Relaxed structures: FeNi5

Superlattices of FeNi5 and FePd5 were built with (100) interfaces. Each has n planes of Ni and then n of Pd, and n was varied. Each stands free: its atoms and lattice relaxed, so the two kinds of layer share one in-plane lattice. The two pure crystals are given unstrained, in the same structure.

FeNi5 (Cmmm), spin-polarized, relaxed in r2SCAN (VASP):
{"group": "Cmmm", "cell": {"a": 3.505, "b": 10.448, "c": 3.513}, "sites": [["Fe", "2a", 0, 0, 0], ["Ni", "2c", 0, 0.5, 0.5], ["Ni", "4i", 0, 0.335, 0], ["Ni", "4j", 0, 0.1676, 0.5]]}

Fe2Ni5Pd5 (Pmmm), 1 + 1 superlattice, spin-polarized, relaxed in PBEsol (VASP):
{"group": "Pmmm", "cell": {"a": 3.591, "b": 3.741, "c": 11.101}, "sites": [["Fe", "1a", 0, 0, 0], ["Fe", "1d", 0.5, 0, 0.5], ["Ni", "1f", 0.5, 0.5, 0], ["Ni", "2s", 0.5, 0, 0.1542], ["Ni", "2t", 0.5, 0.5, 0.3297], ["Pd", "1g", 0, 0.5, 0.5], ["Pd", "2q", 0, 0, 0.3304], ["Pd", "2r", 0, 0.5, 0.1599]]}

Fe2Ni5Pd5 (Pmma), 2 + 2 superlattice, spin-polarized, relaxed in PBEsol (VASP):
{"group": "Pmma", "cell": {"a": 11.113, "b": 3.734, "c": 7.177}, "sites": [["Fe", "2e", 0.25, 0, 0.1423], ["Fe", "2e", 0.25, 0, 0.6091], ["Ni", "2f", 0.25, 0.5, 0.3908], ["Ni", "4i", 0.0886, 0, 0.39], ["Ni", "4j", 0.0819, 0.5, 0.6096], ["Pd", "2f", 0.25, 0.5, 0.8613], ["Pd", "4i", 0.084, 0, 0.8601], ["Pd", "4j", 0.0887, 0.5, 0.1423]]}
